Relaxed structures: BaPt2Ga2

One point defect at a time was put into BaPt2Ga2: Ga vacancy (5-fold site); Ba vacancy; Pt vacancy (5-fold site). The perfect cell has 30 atoms. Its lattice was held, and the atoms relaxed.

BaPt2Ga2 (P4/nmm), relaxed in PBEsol:
{"group": "P4/nmm", "origin": 2, "cell": {"a": 4.445, "c": 10.353}, "sites": [["Ba", "2c", 0.25, 0.25, 0.7537], ["Ga", "2b", 0.25, 0.75, 0.5], ["Ga", "2c", 0.25, 0.25, 0.1206], ["Pt", "2a", 0.25, 0.75, 0], ["Pt", "2c", 0.25, 0.25, 0.3739]]}

A neutral Ga vacancy (5-fold site) in BaPt2Ga2 (P4/nmm), 30-atom cell, relaxed in r2SCAN:
{"group": "Cmm2", "cell": {"a": 6.355, "b": 19.065, "c": 10.415}, "sites": [["Ba", "2a", 0, 0, 0.2588], ["Ba", "2b", 0, 0.5, 0.7521], ["Ba", "4e", 0, 0.1564, 0.7611], ["Ba", "4e", 0, 0.3326, 0.237], ["Ga", "2b", 0, 0.5, 0.1249], ["Ga", "4c", 0.25, 0.25, 0.5049], ["Ga", "4e", 0, 0.1654, 0.1148], ["Ga", "4e", 0, 0.3392, 0.8938], ["Ga", "8f", 0.2343, 0.4091, 0.4962], ["Pt", "2a", 0, 0, 0.5738], ["Pt", "2b", 0, 0.5, 0.3778], ["Pt", "4c", 0.25, 0.25, 0.9969], ["Pt", "4e", 0, 0.1703, 0.3728], ["Pt", "4e", 0, 0.3299, 0.6382], ["Pt", "8f", 0.2326, 0.0742, 0.0025]]}

A neutral Ga vacancy (5-fold site) in BaPt2Ga2 (P4/nmm), 30-atom cell, relaxed in PBEsol:
{"group": "Cmm2", "cell": {"a": 6.286, "b": 18.857, "c": 10.353}, "sites": [["Ba", "2a", 0, 0, 0.2595], ["Ba", "2b", 0, 0.5, 0.7514], ["Ba", "4e", 0, 0.1567, 0.7614], ["Ba", "4e", 0, 0.333, 0.2368], ["Ga", "2b", 0, 0.5, 0.1261], ["Ga", "4c", 0.25, 0.25, 0.5047], ["Ga", "4e", 0, 0.1655, 0.1171], ["Ga", "4e", 0, 0.3398, 0.8926], ["Ga", "8f", 0.2349, 0.4087, 0.4966], ["Pt", "2a", 0, 0, 0.5762], ["Pt", "2b", 0, 0.5, 0.3771], ["Pt", "4c", 0.25, 0.25, 0.997], ["Pt", "4e", 0, 0.1703, 0.3707], ["Pt", "4e", 0, 0.3296, 0.6401], ["Pt", "8f", 0.2301, 0.0738, 0.0008]]}

A neutral Ba vacancy in BaPt2Ga2 (P4/nmm), 30-atom cell, relaxed in r2SCAN:
{"group": "Cmm2", "cell": {"a": 6.355, "b": 19.065, "c": 10.415}, "sites": [["Ba", "2b", 0, 0.5, 0.7523], ["Ba", "4e", 0, 0.168, 0.7559], ["Ba", "4e", 0, 0.3343, 0.2453], ["Ga", "2a", 0, 0, 0.8824], ["Ga", "2b", 0, 0.5, 0.1302], ["Ga", "4c", 0.25, 0.25, 0.4987], ["Ga", "4e", 0, 0.1623, 0.1199], ["Ga", "4e", 0, 0.3364, 0.8878], ["Ga", "8f", 0.2377, 0.0799, 0.491], ["Pt", "2a", 0, 0, 0.6283], ["Pt", "2b", 0, 0.5, 0.3764], ["Pt", "4c", 0.25, 0.25, 0.0028], ["Pt", "4e", 0, 0.1673, 0.3727], ["Pt", "4e", 0, 0.3357, 0.6185], ["Pt", "8f", 0.2496, 0.0795, 0.0042]]}

A neutral Ba vacancy in BaPt2Ga2 (P4/nmm), 30-atom cell, relaxed in PBEsol:
{"group": "Cmm2", "cell": {"a": 6.286, "b": 18.857, "c": 10.353}, "sites": [["Ba", "2b", 0, 0.5, 0.7519], ["Ba", "4e", 0, 0.1678, 0.7562], ["Ba", "4e", 0, 0.3339, 0.2445], ["Ga", "2a", 0, 0, 0.8794], ["Ga", "2b", 0, 0.5, 0.1329], ["Ga", "4c", 0.25, 0.25, 0.4995], ["Ga", "4e", 0, 0.162, 0.1213], ["Ga", "4e", 0, 0.3361, 0.8836], ["Ga", "8f", 0.2396, 0.081, 0.4923], ["Pt", "2a", 0, 0, 0.6283], ["Pt", "2b", 0, 0.5, 0.377], ["Pt", "4c", 0.25, 0.25, 0.0023], ["Pt", "4e", 0, 0.1677, 0.3714], ["Pt", "4e", 0, 0.3355, 0.6222], ["Pt", "8f", 0.249, 0.4205, 0.0032]]}

A neutral Pt vacancy (5-fold site) in BaPt2Ga2 (P4/nmm), 30-atom cell, relaxed in r2SCAN:
{"group": "Cmm2", "cell": {"a": 6.355, "b": 19.065, "c": 10.415}, "sites": [["Ba", "2a", 0, 0, 0.2604], ["Ba", "2b", 0, 0.5, 0.747], ["Ba", "4e", 0, 0.1612, 0.7548], ["Ba", "4e", 0, 0.3267, 0.2367], ["Ga", "2a", 0, 0, 0.9094], ["Ga", "2b", 0, 0.5, 0.137], ["Ga", "4c", 0.25, 0.25, 0.4996], ["Ga", "4e", 0, 0.1632, 0.1123], ["Ga", "4e", 0, 0.3323, 0.8787], ["Ga", "8f", 0.2292, 0.4054, 0.4881], ["Pt", "2b", 0, 0.5, 0.3881], ["Pt", "4c", 0.25, 0.25, 0.9957], ["Pt", "4e", 0, 0.166, 0.3707], ["Pt", "4e", 0, 0.3294, 0.6306], ["Pt", "8f", 0.2331, 0.4176, 0.0056]]}

A neutral Pt vacancy (5-fold site) in BaPt2Ga2 (P4/nmm), 30-atom cell, relaxed in PBEsol:
{"group": "Cmm2", "cell": {"a": 6.286, "b": 18.857, "c": 10.353}, "sites": [["Ba", "2a", 0, 0, 0.2497], ["Ba", "2b", 0, 0.5, 0.7532], ["Ba", "4e", 0, 0.1626, 0.7529], ["Ba", "4e", 0, 0.3303, 0.2435], ["Ga", "2a", 0, 0, 0.9062], ["Ga", "2b", 0, 0.5, 0.1268], ["Ga", "4c", 0.25, 0.25, 0.5008], ["Ga", "4e", 0, 0.1661, 0.1193], ["Ga", "4e", 0, 0.331, 0.8735], ["Ga", "8f", 0.2429, 0.4137, 0.4944], ["Pt", "2b", 0, 0.5, 0.3763], ["Pt", "4c", 0.25, 0.25, 0.9971], ["Pt", "4e", 0, 0.1651, 0.3728], ["Pt", "4e", 0, 0.333, 0.6254], ["Pt", "8f", 0.2379, 0.414, 0.0036]]}
